Al4SbSe3 (I4/mmm)

This crystal was derived from Sc4SbSe3 (I4/mmm) by replacing Sc by Al.

We optimised the atoms and lattice with plane-wave r2SCAN in our DFT code, keeping the symmetry. For comparison we relaxed it with PBEsol (our DFT code) and the machine-learned potential MACE-MPA-0.

Computing times, on virtual CPUs of a shared AMD EPYC server
Method | k-points | One run
r2SCAN (our DFT code) | 9×9×9 | 60 s on 1 CPU
PBEsol (our DFT code) | 9×9×9 | 51 s on 1 CPU
mBEEF (VASP) | 9×9×9 | not given
r2SCAN+SOC (our DFT code) | 9×9×9 | 81 s on 2 CPUs
MACE-MPA-0 | n/a | under 1 s on 1 CPU
One run is the wall time to compute the 8-atom cell from scratch, at fixed geometry with those k-points, plus any analysis of its bands, orbitals and charges, which differs between methods.

A machine-learned potential finds that this structure, once disturbed, distorts and gains at least 8 meV per atom. r2SCAN: This metal's shear constants change too much with the k-mesh or smearing to give. The density of states is a broadened average over interpolated bands, and can be 20% or more from the value at the Fermi level itself.

Property | r2SCAN | PBEsol | MACE-MPA-0
Formation energy (eV/atom) | −0.372 | −0.377 | −0.358
Volume per atom (Å³) | 20.93 | 20.49 | 21.02
Bulk modulus (GPa) | 70 | 72 | 60
Density of states at E_F (states/eV per atom) | 0.35 | 0.35 | n/a
Highest phonon at Γ (cm⁻¹) | n/a | 291 | 248

It has no band gap in r2SCAN.

At 0 K, PBEsol finds no imaginary vibration at the zone centre.

The crystal is tetragonal (I4/mmm). Its primitive cell in extended XYZ format, in Å:
8
Lattice="-2.7561 2.7561 5.5097 2.7561 -2.7561 5.5097 2.7561 2.7561 -5.5097" pbc="T T T"
Al 0 2.756 0
Al 2.756 0 0
Al 0 0 2.803
Al 0 0 8.216
Se 0 0 5.51
Se 0 2.756 2.755
Se 2.756 0 2.755
Sb 0 0 0